Tetragonal NbSiSb from first principles

The starting structure is a calculated one from the Materials Cloud three-dimensional crystals database, as copied in the data set Massive Atomic Diversity.

Structure relaxed by r2SCAN in our DFT code. Relaxed separately: PBEsol (our DFT code) and the machine-learned potential MACE-MPA-0.

Computing times, on virtual CPUs of a shared AMD EPYC server
Method | k-points | One run
r2SCAN (our DFT code) | 10×10×5 | 30 s on 1 CPU
r2SCAN (VASP) | 10×10×5 | not given
PBEsol (our DFT code) | 10×10×5 | 25 s on 1 CPU
TASK (VASP) | 10×10×5 | not given
r2SCAN+SOC (our DFT code) | 10×10×5 | 2.2 min on 1 CPU
HSE06 (our DFT code) | 10×10×5 | 46 s on 6 CPUs
MACE-MPA-0 | n/a | under 1 s on 1 CPU
PBEsol+DMFT (w2dynamics) | 10×10×4 | not given
One run is the wall time to compute the 6-atom cell from scratch, at fixed geometry with those k-points, plus any analysis of its bands, orbitals and charges, which differs between methods. DMFT's k-points and times are for primitive cells, which can have fewer atoms, and one run covers its bands and all the iterations of its loop.

The density of states is a broadened average over interpolated bands, and can be 20% or more from the value at the Fermi level itself.

{"space_group": "P4/nmm (No. 129, origin choice 1)", "abc_angstrom": [3.654, 3.654, 8.216], "angles": [90, 90, 90], "sites": [["Si", "2a", 0, 0, 0], ["Nb", "2c", 0.5, 0, 0.239], ["Sb", "2c", 0, 0.5, 0.3836]]}

Property | r2SCAN | PBEsol | MACE-MPA-0
Formation energy (eV/atom) | −0.463 | −0.521 | −0.400
Volume per atom (Å³) | 18.29 | 17.89 | 18.80
Bulk modulus (GPa) | n/a | 147 | 171
Density of states at E_F (states/eV per atom) | 0.16 | 0.18 | n/a
Shear modulus (GPa) | n/a | 109 | 88
Debye temperature from elasticity (K) | n/a | 480 | 437
Highest phonon at Γ (cm⁻¹) | n/a | 377 | 312

It has no band gap in r2SCAN, and the states at the Fermi level are mainly Nb d. It has none in HSE06 either. Dynamical mean-field theory (PBEsol+DMFT in w2dynamics; U = 3 eV and J = 0.48 eV on Nb d; a static U of 2 eV on Sb p) describes the paramagnet at 600 K. Such results depend on U and J, and some true Mott insulators stay metals. The paramagnet is a Fermi liquid. It has a mass enhancement of 1.1 and no large unscreened d moment.

At 0 K, PBEsol finds no imaginary vibration at the zone centre.